Relaxed structures: Ba2Br5

Biaxial strain was applied to Ba2Br5 in the (001) plane. Positive strain is tensile. The atoms and the rest of the lattice relaxed, so that the only stress is the imposed one.

Ba2Br5 (Ibam), relaxed in optPBE-vdW (VASP):
{"group": "Ibam", "cell": {"a": 8.692, "b": 17.082, "c": 6.354}, "sites": [["Ba", "8j", 0.2276, 0.3845, 0], ["Br", "4a", 0, 0, 0.25], ["Br", "8g", 0, 0.2305, 0.25], ["Br", "8j", 0.1462, 0.4202, 0.5]]}

Ba2Br5 (Ibam), relaxed in HSE12s (our DFT code):
{"group": "Ibam", "cell": {"a": 8.677, "b": 17.115, "c": 6.234}, "sites": [["Ba", "8j", 0.2291, 0.3853, 0], ["Br", "4a", 0, 0, 0.25], ["Br", "8g", 0, 0.2308, 0.25], ["Br", "8j", 0.1437, 0.4211, 0.5]]}

Ba2Br5 (Ibam), relaxed in rev-vdW-DF2 (CP2K):
{"group": "Ibam", "cell": {"a": 8.681, "b": 16.952, "c": 6.344}, "sites": [["Ba", "8j", 0.2274, 0.3833, 0.5], ["Br", "4a", 0, 0, 0.25], ["Br", "8g", 0, 0.2318, 0.25], ["Br", "8j", 0.1473, 0.4206, 0]]}

Ba2Br5 (Ibam), -0.75% biaxial strain in the (001) plane, relaxed in r2SCAN (our DFT code):
{"group": "Ibam", "cell": {"a": 8.598, "b": 16.896, "c": 6.317}, "sites": [["Ba", "8j", 0.2275, 0.3842, 0.5], ["Br", "4a", 0, 0, 0.25], ["Br", "8g", 0, 0.2312, 0.25], ["Br", "8j", 0.1469, 0.4203, 0]]}

Ba2Br5 (Ibam), -0.75% biaxial strain in the (001) plane, relaxed in PBEsol (our DFT code):
{"group": "Ibam", "cell": {"a": 8.455, "b": 16.545, "c": 6.19}, "sites": [["Ba", "8j", 0.2274, 0.3837, 0.5], ["Br", "4a", 0, 0, 0.25], ["Br", "8g", 0, 0.2321, 0.25], ["Br", "8j", 0.1474, 0.4207, 0]]}

Ba2Br5 (Ibam), -0.75% biaxial strain in the (001) plane, relaxed in optPBE-vdW (VASP):
{"group": "Ibam", "cell": {"a": 8.627, "b": 16.955, "c": 6.374}, "sites": [["Ba", "8j", 0.2271, 0.3842, 0.5], ["Br", "4a", 0, 0, 0.25], ["Br", "8g", 0, 0.2306, 0.25], ["Br", "8j", 0.1474, 0.4198, 0]]}

Ba2Br5 (Ibam), -0.75% biaxial strain in the (001) plane, relaxed in HSE06 (our DFT code):
{"group": "Ibam", "cell": {"a": 8.629, "b": 17.056, "c": 6.261}, "sites": [["Ba", "8j", 0.2285, 0.3851, 0.5], ["Br", "4a", 0, 0, 0.25], ["Br", "8g", 0, 0.2307, 0.25], ["Br", "8j", 0.1447, 0.4207, 0]]}

Ba2Br5 (Ibam), -0.75% biaxial strain in the (001) plane, relaxed in HSE12s (our DFT code):
{"group": "Ibam", "cell": {"a": 8.611, "b": 16.996, "c": 6.249}, "sites": [["Ba", "8j", 0.2285, 0.3848, 0.5], ["Br", "4a", 0, 0, 0.25], ["Br", "8g", 0, 0.231, 0.25], ["Br", "8j", 0.145, 0.4208, 0]]}

Ba2Br5 (Ibam), -0.75% biaxial strain in the (001) plane, relaxed in rev-vdW-DF2 (CP2K):
{"group": "Ibam", "cell": {"a": 8.616, "b": 16.823, "c": 6.366}, "sites": [["Ba", "8j", 0.227, 0.3831, 0], ["Br", "4a", 0, 0, 0.25], ["Br", "8g", 0, 0.2317, 0.25], ["Br", "8j", 0.1486, 0.4201, 0.5]]}

Ba2Br5 (Ibam), -1.5% biaxial strain in the (001) plane, relaxed in r2SCAN (our DFT code):
{"group": "Ibam", "cell": {"a": 8.533, "b": 16.769, "c": 6.338}, "sites": [["Ba", "8j", 0.2271, 0.3839, 0.5], ["Br", "4a", 0, 0, 0.25], ["Br", "8g", 0, 0.2312, 0.25], ["Br", "8j", 0.1481, 0.4198, 0]]}

Ba2Br5 (Ibam), -1.5% biaxial strain in the (001) plane, relaxed in PBEsol (our DFT code):
{"group": "Ibam", "cell": {"a": 8.391, "b": 16.42, "c": 6.21}, "sites": [["Ba", "8j", 0.227, 0.3834, 0.5], ["Br", "4a", 0, 0, 0.25], ["Br", "8g", 0, 0.2321, 0.25], ["Br", "8j", 0.1487, 0.4202, 0]]}

Ba2Br5 (Ibam), -1.5% biaxial strain in the (001) plane, relaxed in optPBE-vdW (VASP):
{"group": "Ibam", "cell": {"a": 8.562, "b": 16.826, "c": 6.395}, "sites": [["Ba", "8j", 0.2267, 0.3839, 0.5], ["Br", "4a", 0, 0, 0.25], ["Br", "8g", 0, 0.2307, 0.25], ["Br", "8j", 0.1486, 0.4195, 0]]}

Ba2Br5 (Ibam), -1.5% biaxial strain in the (001) plane, relaxed in HSE06 (our DFT code):
{"group": "Ibam", "cell": {"a": 8.564, "b": 16.928, "c": 6.279}, "sites": [["Ba", "8j", 0.2278, 0.3847, 0.5], ["Br", "4a", 0, 0, 0.25], ["Br", "8g", 0, 0.2309, 0.25], ["Br", "8j", 0.146, 0.4204, 0]]}

Ba2Br5 (Ibam), -1.5% biaxial strain in the (001) plane, relaxed in HSE12s (our DFT code):
{"group": "Ibam", "cell": {"a": 8.546, "b": 16.868, "c": 6.268}, "sites": [["Ba", "8j", 0.2278, 0.3844, 0.5], ["Br", "4a", 0, 0, 0.25], ["Br", "8g", 0, 0.2312, 0.25], ["Br", "8j", 0.1463, 0.4204, 0]]}

Ba2Br5 (Ibam), -1.5% biaxial strain in the (001) plane, relaxed in rev-vdW-DF2 (CP2K):
{"group": "Ibam", "cell": {"a": 8.551, "b": 16.696, "c": 6.389}, "sites": [["Ba", "8j", 0.2266, 0.3828, 0.5], ["Br", "4a", 0, 0, 0.25], ["Br", "8g", 0, 0.2317, 0.25], ["Br", "8j", 0.15, 0.4196, 0]]}

Ba2Br5 (Ibam), -2.25% biaxial strain in the (001) plane, relaxed in r2SCAN (our DFT code):
{"group": "Ibam", "cell": {"a": 8.468, "b": 16.641, "c": 6.361}, "sites": [["Ba", "8j", 0.2267, 0.3836, 0], ["Br", "4a", 0, 0, 0.25], ["Br", "8g", 0, 0.2313, 0.25], ["Br", "8j", 0.1494, 0.4194, 0.5]]}

Ba2Br5 (Ibam), -2.25% biaxial strain in the (001) plane, relaxed in PBEsol (our DFT code):
{"group": "Ibam", "cell": {"a": 8.327, "b": 16.295, "c": 6.232}, "sites": [["Ba", "8j", 0.2267, 0.3831, 0.5], ["Br", "4a", 0, 0, 0.25], ["Br", "8g", 0, 0.2321, 0.25], ["Br", "8j", 0.1501, 0.4197, 0]]}

Ba2Br5 (Ibam), -2.25% biaxial strain in the (001) plane, relaxed in optPBE-vdW (VASP):
{"group": "Ibam", "cell": {"a": 8.496, "b": 16.698, "c": 6.419}, "sites": [["Ba", "8j", 0.2263, 0.3836, 0.5], ["Br", "4a", 0, 0, 0.25], ["Br", "8g", 0, 0.2308, 0.25], ["Br", "8j", 0.1499, 0.419, 0]]}

Ba2Br5 (Ibam), -2.25% biaxial strain in the (001) plane, relaxed in HSE06 (our DFT code):
{"group": "Ibam", "cell": {"a": 8.499, "b": 16.799, "c": 6.298}, "sites": [["Ba", "8j", 0.2272, 0.3843, 0.5], ["Br", "4a", 0, 0, 0.25], ["Br", "8g", 0, 0.231, 0.25], ["Br", "8j", 0.1474, 0.42, 0]]}

Ba2Br5 (Ibam), -2.25% biaxial strain in the (001) plane, relaxed in HSE12s (our DFT code):
{"group": "Ibam", "cell": {"a": 8.481, "b": 16.74, "c": 6.287}, "sites": [["Ba", "8j", 0.2272, 0.384, 0.5], ["Br", "4a", 0, 0, 0.25], ["Br", "8g", 0, 0.2313, 0.25], ["Br", "8j", 0.1476, 0.42, 0]]}

Ba2Br5 (Ibam), -2.25% biaxial strain in the (001) plane, relaxed in rev-vdW-DF2 (CP2K):
{"group": "Ibam", "cell": {"a": 8.486, "b": 16.569, "c": 6.414}, "sites": [["Ba", "8j", 0.2263, 0.3826, 0.5], ["Br", "4a", 0, 0, 0.25], ["Br", "8g", 0, 0.2317, 0.25], ["Br", "8j", 0.1514, 0.419, 0]]}

Ba2Br5 (Ibam), -2.25% biaxial strain in the (001) plane, other dimensions held, relaxed in r2SCAN (our DFT code):
{"group": "Ibam", "cell": {"a": 8.468, "b": 16.641, "c": 6.298}, "sites": [["Ba", "8j", 0.227, 0.3833, 0], ["Br", "4a", 0, 0, 0.25], ["Br", "8g", 0, 0.2314, 0.25], ["Br", "8j", 0.1489, 0.4197, 0.5]]}

Ba2Br5 (Ibam), -2.25% biaxial strain in the (001) plane, other dimensions held, relaxed in PBEsol (our DFT code):
{"group": "Ibam", "cell": {"a": 8.327, "b": 16.295, "c": 6.172}, "sites": [["Ba", "8j", 0.227, 0.3829, 0.5], ["Br", "4a", 0, 0, 0.25], ["Br", "8g", 0, 0.2322, 0.25], ["Br", "8j", 0.1495, 0.4201, 0]]}

Ba2Br5 (Ibam), -2.25% biaxial strain in the (001) plane, other dimensions held, relaxed in optPBE-vdW (VASP):
{"group": "Ibam", "cell": {"a": 8.496, "b": 16.698, "c": 6.353}, "sites": [["Ba", "8j", 0.2266, 0.3833, 0.5], ["Br", "4a", 0, 0, 0.25], ["Br", "8g", 0, 0.2309, 0.25], ["Br", "8j", 0.1494, 0.4193, 0]]}

Ba2Br5 (Ibam), -2.25% biaxial strain in the (001) plane, other dimensions held, relaxed in HSE06 (our DFT code):
{"group": "Ibam", "cell": {"a": 8.499, "b": 16.799, "c": 6.246}, "sites": [["Ba", "8j", 0.2275, 0.3839, 0.5], ["Br", "4a", 0, 0, 0.25], ["Br", "8g", 0, 0.2312, 0.25], ["Br", "8j", 0.147, 0.4203, 0]]}

Ba2Br5 (Ibam), -2.25% biaxial strain in the (001) plane, other dimensions held, relaxed in HSE12s (our DFT code):
{"group": "Ibam", "cell": {"a": 8.481, "b": 16.74, "c": 6.234}, "sites": [["Ba", "8j", 0.2275, 0.3837, 0.5], ["Br", "4a", 0, 0, 0.25], ["Br", "8g", 0, 0.2314, 0.25], ["Br", "8j", 0.1472, 0.4203, 0]]}

Ba2Br5 (Ibam), -2.25% biaxial strain in the (001) plane, other dimensions held, relaxed in rev-vdW-DF2 (CP2K):
{"group": "Ibam", "cell": {"a": 8.486, "b": 16.569, "c": 6.344}, "sites": [["Ba", "8j", 0.2266, 0.3824, 0.5], ["Br", "4a", 0, 0, 0.25], ["Br", "8g", 0, 0.2317, 0.25], ["Br", "8j", 0.1507, 0.4194, 0]]}
